Relaxed structures: Rh4NiZnIn2

One point defect at a time was put into Rh4NiZnIn2: In-on-Zn antisite; Rh vacancy; In vacancy (site 1 of 2). The perfect cell has 32 atoms. Its lattice was held, and the atoms relaxed.

Rh4NiZnIn2 (P4/mmm), spin-polarized, relaxed in r2SCAN+rVV10:
{"group": "P4/mmm", "cell": {"a": 4.353, "c": 6.144}, "sites": [["In", "1b", 0, 0, 0.5], ["In", "1c", 0.5, 0.5, 0], ["Ni", "1a", 0, 0, 0], ["Rh", "4i", 0, 0.5, 0.2473], ["Zn", "1d", 0.5, 0.5, 0.5]]}

A neutral In-on-Zn antisite in Rh4NiZnIn2 (P4/mmm), 32-atom cell, spin-polarized, relaxed in r2SCAN:
{"group": "I4/mmm", "cell": {"a": 8.739, "c": 12.334}, "sites": [["In", "2a", 0, 0, 0], ["In", "4d", 0, 0.5, 0.25], ["In", "4e", 0, 0, 0.2515], ["In", "8h", 0.2487, 0.2487, 0.5], ["Ni", "8f", 0.25, 0.25, 0.25], ["Rh", "16n", 0, 0.2502, 0.374], ["Rh", "16n", 0, 0.2537, 0.1276], ["Zn", "2b", 0, 0, 0.5], ["Zn", "4c", 0, 0.5, 0]]}

A neutral In-on-Zn antisite in Rh4NiZnIn2 (P4/mmm), 32-atom cell, spin-polarized, relaxed in PBEsol:
{"group": "I4/mmm", "cell": {"a": 8.702, "c": 12.248}, "sites": [["In", "2a", 0, 0, 0], ["In", "4d", 0, 0.5, 0.25], ["In", "4e", 0, 0, 0.2516], ["In", "8h", 0.2481, 0.2481, 0.5], ["Ni", "8f", 0.25, 0.25, 0.25], ["Rh", "16n", 0, 0.2506, 0.3733], ["Rh", "16n", 0, 0.2533, 0.1277], ["Zn", "2b", 0, 0, 0.5], ["Zn", "4c", 0, 0.5, 0]]}

A neutral In-on-Zn antisite in Rh4NiZnIn2 (P4/mmm), 32-atom cell, spin-polarized, relaxed in r2SCAN+rVV10:
{"group": "I4/mmm", "cell": {"a": 8.706, "c": 12.287}, "sites": [["In", "2a", 0, 0, 0], ["In", "4d", 0, 0.5, 0.25], ["In", "4e", 0, 0, 0.2514], ["In", "8h", 0.2487, 0.2487, 0.5], ["Ni", "8f", 0.25, 0.25, 0.25], ["Rh", "16n", 0, 0.2502, 0.374], ["Rh", "16n", 0, 0.2537, 0.1276], ["Zn", "2b", 0, 0, 0.5], ["Zn", "4c", 0, 0.5, 0]]}

A neutral Rh vacancy in Rh4NiZnIn2 (P4/mmm), 32-atom cell, spin-polarized, relaxed in r2SCAN:
{"group": "Imm2", "cell": {"a": 8.739, "b": 8.739, "c": 12.334}, "sites": [["In", "4c", 0.2335, 0, 0.0067], ["In", "4c", 0.2493, 0.5, 0.9994], ["In", "4d", 0, 0.2383, 0.2428], ["In", "4d", 0, 0.253, 0.7512], ["Ni", "4d", 0, 0.2476, 0.0007], ["Ni", "4d", 0, 0.2514, 0.4989], ["Rh", "2a", 0, 0, 0.378], ["Rh", "2a", 0, 0, 0.6247], ["Rh", "2a", 0, 0, 0.8708], ["Rh", "2b", 0, 0.5, 0.1259], ["Rh", "2b", 0, 0.5, 0.3785], ["Rh", "2b", 0, 0.5, 0.62], ["Rh", "2b", 0, 0.5, 0.8767], ["Rh", "8e", 0.246, 0.2522, 0.3761], ["Rh", "8e", 0.2465, 0.2469, 0.6238], ["Zn", "4c", 0.2466, 0.5, 0.2513], ["Zn", "4c", 0.2488, 0.5, 0.7501]]}

A neutral Rh vacancy in Rh4NiZnIn2 (P4/mmm), 32-atom cell, spin-polarized, relaxed in PBEsol:
{"group": "Imm2", "cell": {"a": 8.702, "b": 8.702, "c": 12.248}, "sites": [["In", "4c", 0.2309, 0.5, 0.0077], ["In", "4c", 0.2498, 0, 0.9991], ["In", "4d", 0, 0.2464, 0.7512], ["In", "4d", 0, 0.2626, 0.2419], ["Ni", "4d", 0, 0.2493, 0.4988], ["Ni", "4d", 0, 0.2533, 0.0007], ["Rh", "2a", 0, 0, 0.1253], ["Rh", "2a", 0, 0, 0.3799], ["Rh", "2a", 0, 0, 0.6191], ["Rh", "2a", 0, 0, 0.8783], ["Rh", "2b", 0, 0.5, 0.3782], ["Rh", "2b", 0, 0.5, 0.6248], ["Rh", "2b", 0, 0.5, 0.8699], ["Rh", "8e", 0.2459, 0.254, 0.6234], ["Rh", "8e", 0.2462, 0.2474, 0.3763], ["Zn", "4c", 0.2459, 0, 0.2515], ["Zn", "4c", 0.2489, 0, 0.75]]}

A neutral Rh vacancy in Rh4NiZnIn2 (P4/mmm), 32-atom cell, spin-polarized, relaxed in r2SCAN+rVV10:
{"group": "Imm2", "cell": {"a": 8.706, "b": 8.706, "c": 12.287}, "sites": [["In", "4c", 0.2329, 0, 0.0071], ["In", "4c", 0.2492, 0.5, 0.9993], ["In", "4d", 0, 0.2377, 0.2425], ["In", "4d", 0, 0.2531, 0.7513], ["Ni", "4d", 0, 0.2472, 0.0008], ["Ni", "4d", 0, 0.2514, 0.4989], ["Rh", "2a", 0, 0, 0.3781], ["Rh", "2a", 0, 0, 0.6247], ["Rh", "2a", 0, 0, 0.8706], ["Rh", "2b", 0, 0.5, 0.126], ["Rh", "2b", 0, 0.5, 0.3785], ["Rh", "2b", 0, 0.5, 0.6199], ["Rh", "2b", 0, 0.5, 0.8768], ["Rh", "8e", 0.246, 0.2523, 0.3761], ["Rh", "8e", 0.2463, 0.2467, 0.6238], ["Zn", "4c", 0.2465, 0.5, 0.2513], ["Zn", "4c", 0.2491, 0.5, 0.75]]}

A neutral In vacancy (site 1 of 2) in Rh4NiZnIn2 (P4/mmm), 32-atom cell, spin-polarized, relaxed in r2SCAN:
{"group": "I4/mmm", "cell": {"a": 8.739, "c": 12.334}, "sites": [["In", "2b", 0, 0, 0.5], ["In", "4c", 0, 0.5, 0], ["In", "8f", 0.25, 0.25, 0.25], ["Ni", "4d", 0, 0.5, 0.25], ["Ni", "4e", 0, 0, 0.2465], ["Rh", "16n", 0, 0.2387, 0.1212], ["Rh", "16n", 0, 0.2502, 0.3738], ["Zn", "8h", 0.2468, 0.2468, 0]]}

A neutral In vacancy (site 1 of 2) in Rh4NiZnIn2 (P4/mmm), 32-atom cell, spin-polarized, relaxed in PBEsol:
{"group": "I4/mmm", "cell": {"a": 8.702, "c": 12.248}, "sites": [["In", "2b", 0, 0, 0.5], ["In", "4c", 0, 0.5, 0], ["In", "8f", 0.25, 0.25, 0.25], ["Ni", "4d", 0, 0.5, 0.25], ["Ni", "4e", 0, 0, 0.2476], ["Rh", "16n", 0, 0.236, 0.1199], ["Rh", "16n", 0, 0.2505, 0.3734], ["Zn", "8h", 0.2481, 0.2481, 0]]}

A neutral In vacancy (site 1 of 2) in Rh4NiZnIn2 (P4/mmm), 32-atom cell, spin-polarized, relaxed in r2SCAN+rVV10:
{"group": "I4/mmm", "cell": {"a": 8.706, "c": 12.287}, "sites": [["In", "2b", 0, 0, 0.5], ["In", "4c", 0, 0.5, 0], ["In", "8f", 0.25, 0.25, 0.25], ["Ni", "4d", 0, 0.5, 0.25], ["Ni", "4e", 0, 0, 0.2468], ["Rh", "16n", 0, 0.2383, 0.1209], ["Rh", "16n", 0, 0.2503, 0.3738], ["Zn", "8h", 0.2472, 0.2472, 0]]}
